Relaxed structures: TaVNbWO8

Films of TaVNbWO8 were cut with (010) or (100) faces. Each has the bulk's composition, and bare surfaces. Indices refer to the conventional cell of the ordered crystal (Imm2). The in-plane lattice was held at the bulk's, and all atoms relaxed.

The (010) surface of TaVNbWO8 (Imm2), 10.2 Å film, relaxed in PBEsol:
36
Lattice="6.6862 0 0 0 5.7917 0 0 0 22.7894" pbc="T T F"
O 3.343 1.382 6.635
O 3.343 4.328 6.64
O 1.379 0.049 7.84
O 5.308 0.049 7.84
O 1.307 2.978 7.79
O 5.379 2.978 7.79
Ta 3.343 2.803 7.871
W 3.343 5.704 7.876
V 0 4.438 8.067
Nb 0 1.439 8.178
O 3.343 1.402 9.308
O 3.343 4.328 9.323
O 0 4.368 9.861
O 0 1.476 10.041
O 2.01 0.03 11.395
O 4.676 0.03 11.395
V 3.343 1.544 11.395
O 1.91 2.768 11.395
O 4.777 2.768 11.395
W 0 3.072 11.395
Nb 3.343 4.247 11.395
Ta 0 5.659 11.395
O 0 1.476 12.748
O 0 4.368 12.929
O 3.343 1.402 13.481
O 3.343 4.328 13.466
Nb 0 1.439 14.612
V 0 4.438 14.722
O 1.379 0.049 14.95
O 5.308 0.049 14.95
Ta 3.343 2.803 14.918
W 3.343 5.704 14.913
O 1.307 2.978 14.999
O 5.379 2.978 14.999
O 3.343 4.328 16.15
O 3.343 1.382 16.154

The (100) surface of TaVNbWO8 (Imm2), 10.0 Å film, relaxed in PBEsol:
36
Lattice="5.7917 0 0 0 6.7743 0 0 0 22.5737" pbc="T T F"
O 2.766 0 6.662
O 5.79 0 6.658
O 4.381 2.095 7.678
O 4.381 4.68 7.678
V 1.316 0 7.79
Nb 4.231 0 7.761
O 1.512 1.93 7.804
O 1.512 4.844 7.804
W 0.123 3.387 7.964
Ta 2.817 3.387 8.124
O 0.002 0 9.248
O 2.942 0 9.313
O 5.768 3.387 9.789
O 2.955 3.387 9.957
W 3.012 0 11.287
Ta 5.68 0 11.287
O 1.464 1.359 11.287
O 4.324 1.504 11.287
Nb 1.327 3.387 11.287
V 4.562 3.387 11.287
O 4.324 5.271 11.287
O 1.464 5.415 11.287
O 2.955 3.387 12.617
O 5.768 3.387 12.784
O 0.002 0 13.325
O 2.942 0 13.261
Ta 2.817 3.387 14.45
W 0.123 3.387 14.61
V 1.316 0 14.783
Nb 4.231 0 14.813
O 1.512 1.93 14.77
O 1.512 4.844 14.77
O 4.381 2.095 14.896
O 4.381 4.68 14.896
O 2.766 0 15.912
O 5.79 0 15.916
